Relaxed structures: Mo2S3Se

Biaxial strain was applied to a sheet of Mo2S3Se in its plane. Positive strain is tensile. Only the atoms relaxed in the strained cells.

A sheet of Mo2S3Se, -1% biaxial strain in its plane, relaxed in PBEsol (VASP):
6
Lattice="3.1396 0 0 0 5.433 0 0 0 16.2848" pbc="T T F"
S 0 1.81 6.496
S 1.57 4.528 6.523
Mo 1.57 0.918 8.063
Mo 0 3.61 8.063
S 0 1.811 9.619
Se 1.57 4.529 9.791

A sheet of Mo2S3Se, -0.5% biaxial strain in its plane, relaxed in PBEsol (VASP):
6
Lattice="3.1555 0 0 0 5.4605 0 0 0 16.2848" pbc="T T F"
S 0 1.819 6.501
S 1.578 4.551 6.529
Mo 1.578 0.923 8.064
Mo 0 3.627 8.064
S 0 1.82 9.613
Se 1.578 4.551 9.785

A sheet of Mo2S3Se, +0.5% biaxial strain in its plane, relaxed in PBEsol (VASP):
6
Lattice="3.1872 0 0 0 5.5154 0 0 0 16.2848" pbc="T T F"
S 0 1.837 6.511
S 1.594 4.597 6.542
Mo 1.594 0.934 8.064
Mo 0 3.662 8.064
S 0 1.838 9.603
Se 1.594 4.597 9.772

A sheet of Mo2S3Se, +1% biaxial strain in its plane, relaxed in PBEsol (VASP):
6
Lattice="3.2031 0 0 0 5.5428 0 0 0 16.2848" pbc="T T F"
S 0 1.846 6.516
S 1.602 4.62 6.548
Mo 1.602 0.939 8.064
Mo 0 3.68 8.064
S 0 1.847 9.598
Se 1.602 4.62 9.767
